Relaxed structures: SrGa2

In SrGa2, one Sr atom in 8 was replaced by K, Ca or Ta. All runs used one cell of 24 atoms, in which the atoms and the lattice relaxed.

K substituting for Sr in SrGa2 (P6/mmm), 1 in 8, relaxed in PBEsol (GPAW):
{"group": "P6/mmm", "cell": {"a": 8.629, "c": 9.539}, "sites": [["Ga", "4h", "1/3", "2/3", 0.2502], ["Ga", "12o", 0.1669, 0.3338, 0.2536], ["K", "1a", 0, 0, 0], ["Sr", "1b", 0, 0, 0.5], ["Sr", "3f", 0, 0.5, 0], ["Sr", "3g", 0, 0.5, 0.5]]}

Ca substituting for Sr in SrGa2 (P6/mmm), 1 in 8, relaxed in PBEsol (GPAW):
{"group": "P6/mmm", "cell": {"a": 8.596, "c": 9.391}, "sites": [["Ca", "1a", 0, 0, 0], ["Ga", "4h", "1/3", "2/3", 0.2482], ["Ga", "12o", 0.1661, 0.3322, 0.2475], ["Sr", "1b", 0, 0, 0.5], ["Sr", "3f", 0, 0.5, 0], ["Sr", "3g", 0, 0.5, 0.5]]}

Ta substituting for Sr in SrGa2 (P6/mmm), 1 in 8, relaxed in PBEsol (GPAW):
{"group": "P6/mmm", "cell": {"a": 8.868, "c": 8.011}, "sites": [["Ga", "4h", "1/3", "2/3", 0.2558], ["Ga", "12o", 0.1612, 0.3225, 0.219], ["Sr", "1b", 0, 0, 0.5], ["Sr", "3f", 0, 0.5, 0], ["Sr", "3g", 0, 0.5, 0.5], ["Ta", "1a", 0, 0, 0]]}
